Relaxed structures: ZrSnSe4

In ZrSnSe4, one Sn atom in 4 was replaced by Nb, In or Bi. All runs used one cell of 24 atoms, in which the atoms and the lattice relaxed.

Nb substituting for Sn in ZrSnSe4 (P2/m), 1 in 4, relaxed in PBE+D3(BJ) (VASP):
{"group": "C2/m", "cell": {"a": 11.907, "b": 15.173, "c": 8.801, "beta": 131.8}, "sites": [["Nb", "2a", 0, 0, 0], ["Se", "4i", 0.1957, 0, 0.6606], ["Se", "4i", 0.2098, 0.5, 0.6822], ["Se", "8j", 0.0405, 0.3785, 0.8164], ["Se", "8j", 0.0544, 0.1194, 0.8455], ["Se", "8j", 0.1923, 0.2503, 0.6547], ["Sn", "2b", 0, 0.5, 0], ["Sn", "4g", 0, 0.2553, 0], ["Zr", "8j", 0.2378, 0.1243, 0.4855]]}

In substituting for Sn in ZrSnSe4 (P2/m), 1 in 4, relaxed in PBE+D3(BJ) (VASP):
{"group": "C2/m", "cell": {"a": 11.853, "b": 15.164, "c": 8.686, "beta": 129.66}, "sites": [["In", "2a", 0, 0, 0], ["Se", "4i", 0.189, 0.5, 0.655], ["Se", "4i", 0.1989, 0, 0.6677], ["Se", "8j", 0.0406, 0.3745, 0.8189], ["Se", "8j", 0.0452, 0.1257, 0.8218], ["Se", "8j", 0.2009, 0.2495, 0.6694], ["Sn", "2b", 0, 0.5, 0], ["Sn", "4g", 0, 0.2495, 0], ["Zr", "8j", 0.2448, 0.124, 0.491]]}

Bi substituting for Sn in ZrSnSe4 (P2/m), 1 in 4, relaxed in PBE+D3(BJ) (VASP):
{"group": "C2/m", "cell": {"a": 11.88, "b": 15.187, "c": 8.924, "beta": 130.55}, "sites": [["Bi", "2a", 0, 0, 0], ["Se", "4i", 0.1877, 0.5, 0.6457], ["Se", "4i", 0.1961, 0, 0.6633], ["Se", "8j", 0.0419, 0.3747, 0.8244], ["Se", "8j", 0.0451, 0.1326, 0.813], ["Se", "8j", 0.2026, 0.2515, 0.6678], ["Sn", "2b", 0, 0.5, 0], ["Sn", "4g", 0, 0.25, 0], ["Zr", "8j", 0.2438, 0.1241, 0.4954]]}
